Relaxed structures: TiIrSi2

In TiIrSi2, every Ti atom was replaced by Nb or Ta. Each began in the structure of TiIrSi2, and the atoms and the lattice relaxed within its symmetry.

TiIrSi2 (Pmc21), relaxed in optPBE-vdW (VASP):
{"group": "Pmc2_1", "cell": {"a": 3.875, "b": 4.683, "c": 6.419}, "sites": [["Ir", "2a", 0, 0.1455, 0.6851], ["Si", "2a", 0, 0.3771, 0.0426], ["Si", "2b", 0.5, 0.0841, 0.9545], ["Ti", "2b", 0.5, 0.3945, 0.3178]]}

TiIrSi2 (Pmc21), relaxed in LDA (GPAW):
{"group": "Pmc2_1", "cell": {"a": 3.794, "b": 4.613, "c": 6.243}, "sites": [["Ir", "2a", 0, 0.1402, 0.6845], ["Si", "2a", 0, 0.381, 0.0424], ["Si", "2b", 0.5, 0.0842, 0.9552], ["Ti", "2b", 0.5, 0.3954, 0.3179]]}

TiIrSi2 (Pmc21), relaxed in MS2 (VASP):
{"group": "Pmc2_1", "cell": {"a": 3.828, "b": 4.653, "c": 6.279}, "sites": [["Ir", "2a", 0, 0.1431, 0.6839], ["Si", "2a", 0, 0.3772, 0.0422], ["Si", "2b", 0.5, 0.084, 0.9553], ["Ti", "2b", 0.5, 0.3959, 0.3186]]}

TiIrSi2 (Pmc21), relaxed in HSE06 (our DFT code):
{"group": "Pmc2_1", "cell": {"a": 3.827, "b": 4.63, "c": 6.306}, "sites": [["Ir", "2a", 0, 0.1457, 0.6846], ["Si", "2a", 0, 0.3763, 0.0427], ["Si", "2b", 0.5, 0.0848, 0.9531], ["Ti", "2b", 0.5, 0.3936, 0.3196]]}

TiIrSi2 (Pmc21), relaxed in HSE03 (our DFT code):
{"group": "Pmc2_1", "cell": {"a": 3.831, "b": 4.634, "c": 6.309}, "sites": [["Ir", "2a", 0, 0.1457, 0.6846], ["Si", "2a", 0, 0.3764, 0.0426], ["Si", "2b", 0.5, 0.0848, 0.9533], ["Ti", "2b", 0.5, 0.3936, 0.3194]]}

NbIrSi2 (Pmc21), relaxed in PBEsol (our DFT code):
{"group": "Pmc2_1", "cell": {"a": 3.976, "b": 4.647, "c": 6.209}, "sites": [["Ir", "2a", 0, 0.1359, 0.6834], ["Nb", "2b", 0.5, 0.3992, 0.3191], ["Si", "2a", 0, 0.3783, 0.0418], ["Si", "2b", 0.5, 0.0841, 0.9557]]}

NbIrSi2 (Pmc21), relaxed in optPBE-vdW (VASP):
{"group": "Pmc2_1", "cell": {"a": 4.029, "b": 4.684, "c": 6.345}, "sites": [["Ir", "2a", 0, 0.1381, 0.6842], ["Nb", "2b", 0.5, 0.3974, 0.3188], ["Si", "2a", 0, 0.3778, 0.0424], ["Si", "2b", 0.5, 0.0857, 0.9546]]}

TaIrSi2 (Pmc21), relaxed in r2SCAN (our DFT code):
{"group": "Pmc2_1", "cell": {"a": 3.988, "b": 4.636, "c": 6.276}, "sites": [["Ir", "2a", 0, 0.1413, 0.6833], ["Si", "2a", 0, 0.3742, 0.0416], ["Si", "2b", 0.5, 0.0847, 0.956], ["Ta", "2b", 0.5, 0.3987, 0.3191]]}

TaIrSi2 (Pmc21), relaxed in optPBE-vdW (VASP):
{"group": "Pmc2_1", "cell": {"a": 4.081, "b": 4.671, "c": 6.311}, "sites": [["Ir", "2a", 0, 0.1395, 0.6837], ["Si", "2a", 0, 0.3761, 0.042], ["Si", "2b", 0.5, 0.0825, 0.9565], ["Ta", "2b", 0.5, 0.4019, 0.3179]]}

TaIrSi2 (Pmc21), relaxed in LDA (GPAW):
{"group": "Pmc2_1", "cell": {"a": 3.99, "b": 4.614, "c": 6.143}, "sites": [["Ir", "2a", 0, 0.1367, 0.6829], ["Si", "2a", 0, 0.3778, 0.0418], ["Si", "2b", 0.5, 0.0811, 0.9571], ["Ta", "2b", 0.5, 0.4035, 0.3183]]}

TaIrSi2 (Pmc21), relaxed in MS2 (VASP):
{"group": "Pmc2_1", "cell": {"a": 4.027, "b": 4.638, "c": 6.158}, "sites": [["Ir", "2a", 0, 0.1365, 0.6827], ["Si", "2a", 0, 0.3771, 0.0415], ["Si", "2b", 0.5, 0.0805, 0.9575], ["Ta", "2b", 0.5, 0.4045, 0.3183]]}

TaIrSi2 (Pmc21), relaxed in HSE06 (our DFT code):
{"group": "Pmc2_1", "cell": {"a": 3.994, "b": 4.623, "c": 6.254}, "sites": [["Ir", "2a", 0, 0.141, 0.6841], ["Si", "2a", 0, 0.3754, 0.0427], ["Si", "2b", 0.5, 0.0865, 0.9534], ["Ta", "2b", 0.5, 0.3974, 0.3198]]}

TaIrSi2 (Pmc21), relaxed in HSE03 (our DFT code):
{"group": "Pmc2_1", "cell": {"a": 3.999, "b": 4.627, "c": 6.254}, "sites": [["Ir", "2a", 0, 0.1408, 0.6841], ["Si", "2a", 0, 0.3754, 0.0425], ["Si", "2b", 0.5, 0.086, 0.954], ["Ta", "2b", 0.5, 0.398, 0.3195]]}
